Relaxed structures: HfTi2N3

In HfTi2N3, one N atom in 12 (site 4 of 4) was replaced by C, O or S. All runs used one cell of 24 atoms, in which the atoms and the lattice relaxed.

C substituting for N (site 4 of 4) in HfTi2N3 (P2/m), 1 in 12, relaxed in PBE:
24
Lattice="5.3593 -3.1008 0.0024 -5.3593 -3.1008 -0.0024 -0.0034 3.1008 -7.5542" pbc="T T T"
Ti -2.675 1.55 -7.551
N 0.873 -1.55 -6.345
N -1.765 0.005 -6.319
N 3.594 -0.005 -6.316
N 0.864 1.55 -6.333
Hf 1.765 -3.1 -5.062
Ti -0.882 -1.55 -5.112
Hf 1.765 -0.001 -5.062
Ti -0.894 1.55 -5.092
N 0 -3.096 -3.784
N -2.687 -1.55 -3.796
N 2.668 -1.55 -3.778
N 0 -0.005 -3.784
Hf -1.768 -3.103 -2.495
Ti 0.879 -1.55 -2.456
Hf -1.768 0.002 -2.495
Ti 0.855 -4.651 -2.43
C -0.861 -4.651 -1.202
N -3.599 -3.1 -1.23
N 1.76 -3.101 -1.228
N -0.866 -1.55 -1.206
Ti -0.009 -6.189 -0.002
Ti -2.636 -4.651 -0.016
Ti -0.009 -3.114 -0.002

O substituting for N (site 4 of 4) in HfTi2N3 (P2/m), 1 in 12, relaxed in PBE:
24
Lattice="5.3515 -3.0953 0.0024 -5.3515 -3.0953 -0.0024 -0.0033 3.0953 -7.5558" pbc="T T T"
Ti 0.03 0.085 -7.52
Ti 2.557 1.548 -7.523
Ti 0.03 3.01 -7.52
N 0.848 -1.548 -6.361
N -1.762 -0.008 -6.346
N 3.59 0.008 -6.344
N 0.857 1.548 -6.319
Hf 1.765 -3.093 -5.058
Ti -0.898 -1.548 -5.087
Hf 1.765 -0.002 -5.058
Ti -0.872 1.548 -5.117
N -0.002 -3.101 -3.767
N -2.657 -1.548 -3.788
N 2.685 -1.548 -3.773
N -0.002 0.005 -3.767
Hf -1.781 -3.071 -2.511
Ti -4.383 -1.548 -2.517
Hf -1.781 -0.025 -2.511
Ti 0.88 -1.548 -2.439
O -0.868 -4.643 -1.213
N -3.598 -3.093 -1.232
N 1.753 -3.098 -1.23
N -0.871 -1.548 -1.21
Ti -2.679 -1.548 -0.015

S substituting for N (site 4 of 4) in HfTi2N3 (P2/m), 1 in 12, relaxed in PBE:
24
Lattice="5.4078 -3.1469 0.0227 -5.4078 -3.1469 -0.0227 -0.032 3.1469 -7.6693" pbc="T T T"
Ti 0.031 0.205 -7.586
Ti 2.462 1.573 -7.611
Ti 0.031 2.942 -7.586
N 0.862 -1.573 -6.424
N -1.81 0.028 -6.428
N 3.598 -0.028 -6.405
N 0.862 1.573 -6.303
Ti -0.929 -1.573 -5.178
Ti -0.892 1.573 -5.194
Hf 1.766 -3.132 -5.126
Hf 1.766 -0.015 -5.126
N -2.695 -1.573 -3.929
N -0.018 -3.133 -3.847
N 2.689 -1.573 -3.835
N -0.018 -0.014 -3.847
Ti -4.404 -1.573 -2.66
Hf -1.844 -3.077 -2.624
Hf -1.844 -0.07 -2.624
Ti 0.875 -1.573 -2.457
N -3.641 -3.16 -1.274
N 1.766 -3.134 -1.252
N -0.896 -1.573 -1.253
S -0.835 -4.72 -1.126
Ti -2.705 -1.573 -0.028
